CsIn4Se3 (P4/mmm)

This crystal was derived from CsAu4Se3 (P4/mmm; itself made from RbCu4Se3 by substitution) by replacing Au by In.

How was it computed?
We optimised the atoms and lattice with plane-wave LDA in VASP, keeping the symmetry. For comparison we relaxed it with the machine-learned potential PET-OMAD-S.

Computing times, on virtual CPUs of a shared Intel Xeon (Granite Rapids) server
Method | k-points | One run
LDA (VASP) | 9×9×4 | not given
r2SCAN (our DFT code) | 9×9×4 | 2.3 min on 1 CPU
PET-OMAD-S | n/a | under 1 s on 1 CPU
One run is the wall time to compute the 8-atom cell from scratch, at fixed geometry with those k-points, plus any analysis of its bands, orbitals and charges, which differs between methods.

The cell's proportions changed by 48% as it relaxed. A machine-learned potential finds that this structure, once disturbed, distorts and gains at least 132 meV per atom. The density of states is a broadened average over interpolated bands, and can be 20% or more from the value at the Fermi level itself.

Where are the atoms?
The crystal is tetragonal (P4/mmm). Its primitive cell in POSCAR format:
CsIn4Se3
1.0
5.2807 0 0
0 5.2807 0
0 0 9.0889
Se Cs In
3 1 4
Direct
0 0 0
0.5 0.5 0.7235
0.5 0.5 0.2765
0 0 0.5
0 0.5 0.8353
0.5 0 0.8353
0 0.5 0.1647
0.5 0 0.1647

What is known of its stability?
At 0 K, PET-OMAD-S finds it unstable, with imaginary vibration at the zone centre (down to 43i cm⁻¹).

What does the calculation predict?
Formation energy (eV/atom): LDA gives −0.301, PET-OMAD-S gives −0.323
Volume per atom (Å³): LDA gives 31.68, PET-OMAD-S gives 33.09
Density of states at E_F (states/eV per atom): LDA gives 0.40

It has no band gap in LDA, and the states at the Fermi level are mainly Se p, In s and In p.